Relaxed structures: ZrSiO4

Films of ZrSiO4 were cut with (001) or (101) faces. Each has the bulk's composition, and bare surfaces. The in-plane lattice was held at the bulk's, and all atoms relaxed.

The (101) surface of ZrSiO4 (I41/a), 12.9 Å film, relaxed in PBEsol:
36
Lattice="4.7343 0 0 -2.3672 5.7431 0 0 0 24.862" pbc="T T F"
O 0.946 2.978 6.311
O 4.209 0.719 6.635
Zr 2.251 4.518 6.787
O -0.633 5.404 7.17
Si 0.033 2.091 7.348
O 3.386 2.957 7.794
O 1.275 4.375 8.495
Si -0.038 5.411 8.663
O 0.808 1.791 8.822
O 3.126 0.879 9.461
Zr 2.376 2.924 9.719
O -1.211 4.901 9.704
Zr -0.016 0.553 10.818
O 1.266 4.337 10.925
O -0.724 2.655 11.1
O 1.618 1.756 11.481
Si 0.016 3.904 11.908
O -1.222 4.952 12.254
O 3.589 0.467 12.608
Si 2.351 1.515 12.954
O 0.75 3.663 13.381
O 3.091 2.764 13.762
O 1.101 1.082 13.937
Zr 2.383 4.866 14.044
Zr -0.009 2.495 15.143
O 3.578 0.518 15.158
O -0.759 4.54 15.401
O 1.559 3.628 16.04
Si 2.405 0.008 16.199
O 1.092 1.044 16.367
O 3.715 2.462 17.068
Si 2.334 3.328 17.514
O 3 0.014 17.692
Zr 0.116 0.901 18.075
O -1.842 4.699 18.227
O 1.421 2.441 18.551
